Relaxed structures: BaGeF4

In BaGeF4, every Ge atom was replaced by Sn or Pb. Each began in the structure of BaGeF4, and the atoms and the lattice relaxed within its symmetry.

BaGeF4 (Amm2), relaxed in r2SCAN (our DFT code):
{"group": "Amm2", "cell": {"a": 5.496, "b": 6.281, "c": 6.289}, "sites": [["Ba", "2a", 0, 0, 0.0229], ["F", "8f", 0.2661, 0.2011, 0.7248], ["Ge", "2b", 0.5, 0, 0.5794]]}

BaGeF4 (Amm2), relaxed in SG4 (VASP):
{"group": "Amm2", "cell": {"a": 5.581, "b": 6.127, "c": 6.315}, "sites": [["Ba", "2a", 0, 0, 0.0137], ["F", "8f", 0.2645, 0.2099, 0.7265], ["Ge", "2b", 0.5, 0, 0.5818]]}

BaGeF4 (Amm2), relaxed in r2SCAN+rVV10 (our DFT code):
{"group": "Amm2", "cell": {"a": 5.448, "b": 6.35, "c": 6.109}, "sites": [["Ba", "2a", 0, 0, 0.0305], ["F", "8f", 0.266, 0.1979, 0.7244], ["Ge", "2b", 0.5, 0, 0.5732]]}

BaGeF4 (Amm2), relaxed in PBEsol+D3 (SIESTA):
{"group": "Amm2", "cell": {"a": 5.608, "b": 6.085, "c": 6.17}, "sites": [["Ba", "2a", 0, 0, 0.0129], ["F", "8f", 0.2652, 0.2149, 0.729], ["Ge", "2b", 0.5, 0, 0.5725]]}

BaSnF4 (Amm2), relaxed in SG4 (VASP):
{"group": "Amm2", "cell": {"a": 5.851, "b": 6.173, "c": 6.231}, "sites": [["Ba", "2a", 0, 0, 0.0106], ["F", "8f", 0.2566, 0.2213, 0.7337], ["Sn", "2b", 0.5, 0, 0.556]]}

BaSnF4 (Amm2), relaxed in r2SCAN+rVV10 (our DFT code):
{"group": "Amm2", "cell": {"a": 5.708, "b": 6.355, "c": 6.172}, "sites": [["Ba", "2a", 0, 0, 0.0221], ["F", "8f", 0.2577, 0.2094, 0.7313], ["Sn", "2b", 0.5, 0, 0.554]]}

BaSnF4 (Amm2), relaxed in PBEsol+D3 (SIESTA):
{"group": "Amm2", "cell": {"a": 5.897, "b": 6.048, "c": 6.051}, "sites": [["Ba", "2a", 0, 0, 0.0067], ["F", "8f", 0.2605, 0.2329, 0.7403], ["Sn", "2b", 0.5, 0, 0.5337]]}

BaPbF4 (P4/mmm), relaxed in SG4 (VASP):
{"group": "P4/mmm", "cell": {"a": 4.267, "c": 6.026}, "sites": [["Ba", "1a", 0, 0, 0], ["F", "4i", 0, 0.5, 0.2586], ["Pb", "1d", 0.5, 0.5, 0.5]]}

BaPbF4 (P4/mmm), relaxed in r2SCAN+rVV10 (our DFT code):
{"group": "P4/mmm", "cell": {"a": 4.261, "c": 6.025}, "sites": [["Ba", "1a", 0, 0, 0], ["F", "4i", 0, 0.5, 0.2603], ["Pb", "1d", 0.5, 0.5, 0.5]]}

BaPbF4 (P4/mmm), relaxed in PBEsol+D3 (SIESTA):
{"group": "P4/mmm", "cell": {"a": 4.251, "c": 6.0}, "sites": [["Ba", "1a", 0, 0, 0], ["F", "4i", 0, 0.5, 0.2588], ["Pb", "1d", 0.5, 0.5, 0.5]]}

BaSnF4 (Amm2), held on the lattice of BaGeF4, relaxed in r2SCAN (our DFT code):
{"group": "Amm2", "cell": {"a": 5.496, "b": 6.281, "c": 6.289}, "sites": [["Ba", "2a", 0, 0, 0.0219], ["F", "8f", 0.2572, 0.2107, 0.7317], ["Sn", "2b", 0.5, 0, 0.5528]]}

BaSnF4 (Amm2), held on the lattice of BaGeF4, relaxed in PBEsol (our DFT code):
{"group": "Amm2", "cell": {"a": 5.561, "b": 6.119, "c": 6.285}, "sites": [["Ba", "2a", 0, 0, 0.0131], ["F", "8f", 0.257, 0.2211, 0.7343], ["Sn", "2b", 0.5, 0, 0.5511]]}

BaSnF4 (Amm2), held on the lattice of BaGeF4, relaxed in SG4 (VASP):
{"group": "Amm2", "cell": {"a": 5.581, "b": 6.128, "c": 6.315}, "sites": [["Ba", "2a", 0, 0, 0.0123], ["F", "8f", 0.2568, 0.2216, 0.7344], ["Sn", "2b", 0.5, 0, 0.5515]]}

BaSnF4 (Amm2), held on the lattice of BaGeF4, relaxed in r2SCAN+rVV10 (our DFT code):
{"group": "Amm2", "cell": {"a": 5.446, "b": 6.353, "c": 6.104}, "sites": [["Ba", "2a", 0, 0, 0.0293], ["F", "8f", 0.2575, 0.2067, 0.7317], ["Sn", "2b", 0.5, 0, 0.5452]]}

BaSnF4 (Amm2), held on the lattice of BaGeF4, relaxed in PBEsol+D3 (SIESTA):
{"group": "Amm2", "cell": {"a": 5.608, "b": 6.087, "c": 6.17}, "sites": [["Ba", "2a", 0, 0, 0.0093], ["F", "8f", 0.2597, 0.2296, 0.7394], ["Sn", "2b", 0.5, 0, 0.5346]]}
